Relaxed structures: MgScMoO4

In MgScMoO4, a fraction x of the Mo atoms was replaced by W. Every composition used one cell of 14 atoms with 2 of these sites, and the atoms and the lattice relaxed.

MgScMoO4 (Imma), relaxed in PBEsol:
{"group": "Imma", "cell": {"a": 5.6, "b": 6.365, "c": 8.849}, "sites": [["Mg", "4e", 0, 0.25, 0.1301], ["Mo", "4d", 0.25, 0.25, 0.75], ["O", "8h", 0, 0.0029, 0.7417], ["O", "8i", 0.2412, 0.25, 0.5151], ["Sc", "4b", 0, 0, 0.5]]}

MgScMoO4 (Imma), relaxed in r2SCAN+D3(BJ):
{"group": "Imma", "cell": {"a": 5.592, "b": 6.366, "c": 8.864}, "sites": [["Mg", "4e", 0, 0.25, 0.1305], ["Mo", "4d", 0.25, 0.25, 0.75], ["O", "8h", 0, 0.0007, 0.7409], ["O", "8i", 0.2421, 0.25, 0.5146], ["Sc", "4b", 0, 0, 0.5]]}

MgScMoO4 (Imma), relaxed in HISS:
{"group": "Imma", "cell": {"a": 5.742, "b": 6.276, "c": 8.902}, "sites": [["Mg", "4e", 0, 0.25, 0.1278], ["Mo", "4d", 0.25, 0.25, 0.75], ["O", "8h", 0, 0.002, 0.7372], ["O", "8i", 0.2413, 0.25, 0.5141], ["Sc", "4b", 0, 0, 0.5]]}

Mg2Sc2MoWO8 (C2/m), spin-polarized, not the ground state, relaxed in r2SCAN+D3(BJ) (doubtful: the cells may be in different spin or electronic states, so their differences needn't come from the stated change):
{"group": "C2/m", "cell": {"a": 10.558, "b": 6.322, "c": 5.759, "beta": 122.9}, "sites": [["Mg", "4i", 0.1222, 0.5, 0.3711], ["Mo", "2c", 0, 0, 0.5], ["O", "4i", 0.2375, 0, 0.2281], ["O", "4i", 0.2385, 0, 0.7507], ["O", "8j", 0.01, 0.2484, 0.763], ["Sc", "4e", 0.25, 0.25, 0], ["W", "2a", 0, 0, 0]]}

MgScWO4 (Imma), relaxed in PBEsol:
{"group": "Imma", "cell": {"a": 5.577, "b": 6.396, "c": 8.85}, "sites": [["Mg", "4e", 0, 0.25, 0.13], ["O", "8h", 0, 0.0019, 0.7436], ["O", "8i", 0.2426, 0.25, 0.5157], ["Sc", "4b", 0, 0, 0.5], ["W", "4d", 0.25, 0.25, 0.75]]}

MgScWO4 (Imma), relaxed in r2SCAN+D3(BJ):
{"group": "Imma", "cell": {"a": 5.559, "b": 6.396, "c": 8.864}, "sites": [["Mg", "4e", 0, 0.25, 0.1304], ["O", "8h", 0, 0.0003, 0.2573], ["O", "8i", 0.2435, 0.25, 0.5153], ["Sc", "4b", 0, 0, 0.5], ["W", "4d", 0.25, 0.25, 0.75]]}

MgScWO4 (Imma), relaxed in HSE06:
{"group": "Imma", "cell": {"a": 5.549, "b": 6.403, "c": 8.896}, "sites": [["Mg", "4e", 0, 0.25, 0.1304], ["O", "8h", 0, 0.0005, 0.7418], ["O", "8i", 0.2424, 0.25, 0.5156], ["Sc", "4b", 0, 0, 0.5], ["W", "4d", 0.25, 0.25, 0.75]]}

MgScWO4 (Imma), relaxed in HISS:
{"group": "Imma", "cell": {"a": 5.517, "b": 6.39, "c": 8.901}, "sites": [["Mg", "4e", 0, 0.25, 0.1309], ["O", "8h", 0, 0.0003, 0.7408], ["O", "8i", 0.2427, 0.25, 0.516], ["Sc", "4b", 0, 0, 0.5], ["W", "4d", 0.25, 0.25, 0.75]]}
